Crystal record: Be2CdZnTe2Se2 (Cm)

Be2CdZnTe2Se2 was modelled from Be2CdZnTe4 (Cm; itself made from ZnTe by substitution) by replacing 50% of the Te by Se in an ordered pattern.

Our DFT code relaxed the cell in PBEsol, with our DFT code's soft PAW datasets, plane waves to 420 eV, Gaussian smearing of 0.02 eV. That geometry also served for the hybrid HSE06 (VASP). A copy was also relaxed with the machine-learned potential PET-OMat-S.

Computing times, on virtual CPUs of a shared Intel Xeon (Granite Rapids) server
Method | k-points | One run
PBEsol (our DFT code) | 6×6×3 | 2.6 min on 1 CPU
r2SCAN (our DFT code) | 6×6×3 | 2.2 min on 1 CPU
HSE06 (VASP) | 3×3×2 | not given
PET-OMat-S | n/a | under 1 s on 1 CPU
One run is the wall time to compute the 8-atom cell from scratch, at fixed geometry with those k-points, plus any analysis of its bands, orbitals and charges, which differs between methods.

Spin-orbit coupling is left out of the properties listed below, though the crystal holds Te.

The crystal is monoclinic (Cm). Its primitive cell in JSON:
{"lattice_angstrom": [[6.7445, -2.0015, 0.0166], [6.7445, 2.0015, 0.0166], [-1.2088, 0.0, 6.9113]], "species": ["Be", "Be", "Zn", "Cd", "Te", "Te", "Se", "Se"], "fractional": [[0.115, 0.115, 0.3794], [0.3679, 0.3679, 0.1137], [0.635, 0.635, 0.8758], [0.885, 0.885, 0.6386], [0.2956, 0.2956, 0.4026], [0.5513, 0.5513, 0.1941], [0.819, 0.819, 0.9659], [0.0811, 0.0811, 0.6799]]}

Property | PBEsol | HSE06 | PET-OMat-S
Band gap (eV) | 1.32 | 2.33 | n/a
Formation energy (eV/atom) | −0.480 | n/a | −0.516
Volume per atom (Å³) | 23.33 | n/a | 24.44
Bulk modulus (GPa) | 58 | n/a | 52

In PBEsol the gap is direct; the valence edge is mainly Te p.

At 0 K, PBEsol finds no imaginary vibration at the zone centre. Its PBEsol energy of mixing from Be2CdZnTe4 and Be2CdZnSe4 in the Cm structure is +25 meV/atom.